Relaxed structures: MnSn2SbO8

One point defect at a time was put into MnSn2SbO8: O vacancy (next to 1 Mn, 1 Sb and 1 Sn); Sn vacancy; Sb-on-Sn antisite. The perfect cell has 24 atoms. Its lattice was held, and the atoms relaxed.

MnSn2SbO8 (Cmmm), spin-polarized, relaxed in r2SCAN:
{"group": "Cmmm", "cell": {"a": 6.516, "b": 6.626, "c": 6.38}, "sites": [["Mn", "2a", 0, 0, 0], ["O", "4g", 0.2048, 0.5, 0], ["O", "4h", 0.1976, 0.5, 0.5], ["O", "8n", 0, 0.1912, 0.26], ["Sb", "2d", 0, 0, 0.5], ["Sn", "4l", 0, 0.5, 0.2461]]}

MnSn2SbO8 (Cmmm), spin-polarized, relaxed in PBEsol:
{"group": "Cmmm", "cell": {"a": 6.581, "b": 6.652, "c": 6.342}, "sites": [["Mn", "2a", 0, 0, 0], ["O", "4g", 0.2045, 0.5, 0], ["O", "4h", 0.1968, 0.5, 0.5], ["O", "8n", 0, 0.1887, 0.255], ["Sb", "2d", 0, 0, 0.5], ["Sn", "4l", 0, 0.5, 0.2445]]}

A neutral O vacancy (next to 1 Mn, 1 Sb and 1 Sn) in MnSn2SbO8 (Cmmm), 24-atom cell, spin-polarized, relaxed in r2SCAN:
23
Lattice="6.5161 0 0 0 -6.6264 0 -3.258 3.3132 -6.38" pbc="T T T"
O -1.916 0.09 -6.336
O 1.916 0.09 -6.336
O -1.3 3.196 -6.348
O 1.3 3.196 -6.348
O 0 -1.126 -4.884
Sn 0 -3.113 -4.819
O 3.258 -2.167 -4.804
Sn 3.258 -0.097 -4.775
O 3.258 1.939 -4.661
Sb 3.258 -3.411 -3.21
O -1.273 -3.26 -3.205
O 1.273 -3.26 -3.205
O 1.973 -0.178 -3.165
O 4.543 -0.178 -3.165
Sb 0 0.389 -3.248
O 3.258 -4.694 -1.707
O 3.258 -2.193 -1.62
O 0 -1.093 -1.638
Sn 3.258 -0.119 -1.57
O 0 -5.187 -1.516
Sn 0 -3.151 -1.526
Mn 3.258 -3.398 -0.075
Mn 0 -0.032 -0.026

A neutral O vacancy (next to 1 Mn, 1 Sb and 1 Sn) in MnSn2SbO8 (Cmmm), 24-atom cell, spin-polarized, relaxed in PBEsol:
23
Lattice="6.5814 0 0 0 -6.6525 0 -3.2907 3.3262 -6.3425" pbc="T T T"
O -1.923 0.089 -6.303
O 1.923 0.089 -6.303
O -1.318 3.22 -6.309
O 1.318 3.22 -6.309
Sn 0 -3.103 -4.796
O 3.291 -2.154 -4.789
O 0 -1.108 -4.835
Sn 3.291 -0.069 -4.759
O 3.291 2.009 -4.743
Sb 3.291 -3.413 -3.206
O -1.276 -3.339 -3.179
O 1.276 -3.339 -3.179
O 2.008 -0.158 -3.155
O 4.573 -0.158 -3.155
Sb 0 0.354 -3.209
O 3.291 -4.701 -1.699
O 3.291 -2.199 -1.614
O 0 -1.107 -1.622
Sn 3.291 -0.117 -1.555
Sn 0 -3.185 -1.505
O 0 -5.275 -1.39
Mn 3.291 -3.415 -0.086
Mn 0 -0.005 -0.027

A neutral Sn vacancy in MnSn2SbO8 (Cmmm), 24-atom cell, spin-polarized, relaxed in r2SCAN:
23
Lattice="6.5161 0 0 0 -6.6264 0 -3.258 3.3132 -6.38" pbc="T T T"
Mn 3.258 -3.313 -6.245
Mn 0 0 -6.216
O 0 -1.202 -4.863
Sn 3.258 0 -4.861
O 0 1.202 -4.863
O 3.258 -2.109 -4.829
O 3.258 2.109 -4.829
Sb 0 0 -3.233
O 2.003 0 -3.204
O 4.513 0 -3.204
O -1.374 -3.313 -3.141
O 1.374 -3.313 -3.141
Sb 3.258 -3.313 -3.067
Sn 0 -3.313 -1.675
O 0 -5.388 -1.637
O 0 -1.239 -1.637
O 3.258 -4.6 -1.464
O 3.258 -2.027 -1.464
Sn 3.258 0 -1.503
O 1.677 0 -0.135
O 4.839 0 -0.135
O 1.328 -3.313 -0.006
O 5.188 -3.313 -0.006

A neutral Sn vacancy in MnSn2SbO8 (Cmmm), 24-atom cell, spin-polarized, relaxed in PBEsol:
23
Lattice="6.5814 0 0 0 -6.6525 0 -3.2907 3.3262 -6.3425" pbc="T T T"
Mn 3.291 -3.326 -6.213
Mn 0 0 -6.165
O 0 -1.198 -4.859
O 0 1.198 -4.859
O 3.291 -2.123 -4.808
Sn 3.291 0 -4.834
O 3.291 2.123 -4.808
Sb 0 0 -3.188
O 2.026 0 -3.181
O 4.555 0 -3.181
O -1.39 -3.326 -3.142
O 1.39 -3.326 -3.142
Sb 3.291 -3.326 -3.049
Sn 0 -3.326 -1.681
O 0 -5.398 -1.622
O 0 -1.254 -1.622
Sn 3.291 0 -1.479
O 3.291 -4.613 -1.418
O 3.291 -2.04 -1.418
O 1.644 0 -0.147
O 4.937 0 -0.147
O 1.356 -3.326 -0.007
O 5.225 -3.326 -0.007

A neutral Sb-on-Sn antisite in MnSn2SbO8 (Cmmm), 24-atom cell, spin-polarized, relaxed in r2SCAN:
24
Lattice="6.5161 0 0 0 -6.6264 0 -3.258 3.3132 -6.38" pbc="T T T"
Mn 3.258 -3.313 -6.364
O -1.268 -3.313 -6.32
O 1.268 -3.313 -6.32
Sb 0 -3.313 -4.805
Sn 3.258 0 -4.815
O 3.258 -2.032 -4.693
O 0 -1.31 -4.702
O 0 1.31 -4.702
O 3.258 2.032 -4.693
O -1.261 -3.313 -3.238
O 1.261 -3.313 -3.238
Sb 3.258 -3.313 -3.209
Sb 0 0 -3.171
O 1.961 0 -3.192
O 4.555 0 -3.192
O 0 -5.346 -1.678
O 3.258 -4.586 -1.698
O 3.258 -2.04 -1.698
O 0 -1.281 -1.678
Sn 0 -3.313 -1.553
Sn 3.258 0 -1.579
O 1.312 -3.313 -0.001
Mn 3.258 -3.313 -0.021
O 5.204 -3.313 -0.001

A neutral Sb-on-Sn antisite in MnSn2SbO8 (Cmmm), 24-atom cell, spin-polarized, relaxed in PBEsol:
24
Lattice="6.5814 0 0 0 -6.6525 0 -3.2907 3.3262 -6.3425" pbc="T T T"
O -1.305 -3.326 -6.295
O 1.305 -3.326 -6.295
Mn 3.291 -3.326 -6.329
O -1.944 0 -6.342
O 1.944 0 -6.342
Sb 0 -3.326 -4.786
Sn 3.291 0 -4.793
O 3.291 -2.054 -4.706
O 0 -1.301 -4.702
O 0 1.301 -4.702
O 3.291 2.054 -4.706
O -1.275 -3.326 -3.208
O 1.275 -3.326 -3.208
Sb 3.291 -3.326 -3.188
Sb 0 0 -3.151
O 1.985 0 -3.175
O 4.597 0 -3.175
O 3.291 -4.596 -1.659
O 3.291 -2.057 -1.659
O 0 -5.381 -1.626
O 0 -1.272 -1.626
Sn 3.291 0 -1.568
Sn 0 -3.326 -1.536
Mn 3.291 -3.326 -0.019
